Relaxed structures: Co2Pt6Ni

In Co2Pt6Ni, every Pt atom was replaced by Pd, Ir or Au. Each began in the structure of Co2Pt6Ni, and the atoms and the lattice relaxed within its symmetry.

Co2Pt6Ni (Fmmm), spin-polarized, relaxed in PBEsol (VASP):
{"group": "Fmmm", "cell": {"a": 3.815, "b": 11.214, "c": 11.467}, "sites": [["Co", "8i", 0, 0, 0.3291], ["Ni", "4a", 0, 0, 0], ["Pt", "8h", 0, 0.1567, 0.5], ["Pt", "16m", 0, 0.1575, 0.1665]]}

Co2Pd6Ni (Fmmm), spin-polarized, relaxed in r2SCAN (VASP):
{"group": "Fmmm", "cell": {"a": 3.836, "b": 11.235, "c": 11.533}, "sites": [["Co", "8i", 0, 0, 0.3338], ["Ni", "4a", 0, 0, 0], ["Pd", "8h", 0, 0.1578, 0.5], ["Pd", "16m", 0, 0.1575, 0.1669]]}

Co2Ir6Ni (Fmmm), spin-polarized, relaxed in PBEsol (VASP):
{"group": "Fmmm", "cell": {"a": 3.772, "b": 10.872, "c": 11.329}, "sites": [["Co", "8i", 0, 0, 0.3301], ["Ir", "8h", 0, 0.1629, 0.5], ["Ir", "16m", 0, 0.1622, 0.167], ["Ni", "4a", 0, 0, 0]]}

Co2Au6Ni (Fmmm), spin-polarized, relaxed in PBEsol (VASP) (doubtful: two programs disagree under PBEsol):
{"group": "Fmmm", "cell": {"a": 3.942, "b": 11.472, "c": 11.886}, "sites": [["Au", "8h", 0, 0.1497, 0.5], ["Au", "16m", 0, 0.1574, 0.1645], ["Co", "8i", 0, 0, 0.3232], ["Ni", "4a", 0, 0, 0]]}

Co2Ir6Ni (Fmmm), held on the lattice of Co2Pt6Ni, spin-polarized, relaxed in r2SCAN (VASP):
{"group": "Fmmm", "cell": {"a": 3.844, "b": 11.342, "c": 11.545}, "sites": [["Co", "8i", 0, 0, 0.3338], ["Ir", "8h", 0, 0.1655, 0.5], ["Ir", "16m", 0, 0.1652, 0.1672], ["Ni", "4a", 0, 0, 0]]}

Co2Ir6Ni (Fmmm), held on the lattice of Co2Pt6Ni, spin-polarized, relaxed in PBEsol (VASP):
{"group": "Fmmm", "cell": {"a": 3.815, "b": 11.214, "c": 11.467}, "sites": [["Co", "8i", 0, 0, 0.3298], ["Ir", "8h", 0, 0.1649, 0.5], ["Ir", "16m", 0, 0.1636, 0.167], ["Ni", "4a", 0, 0, 0]]}
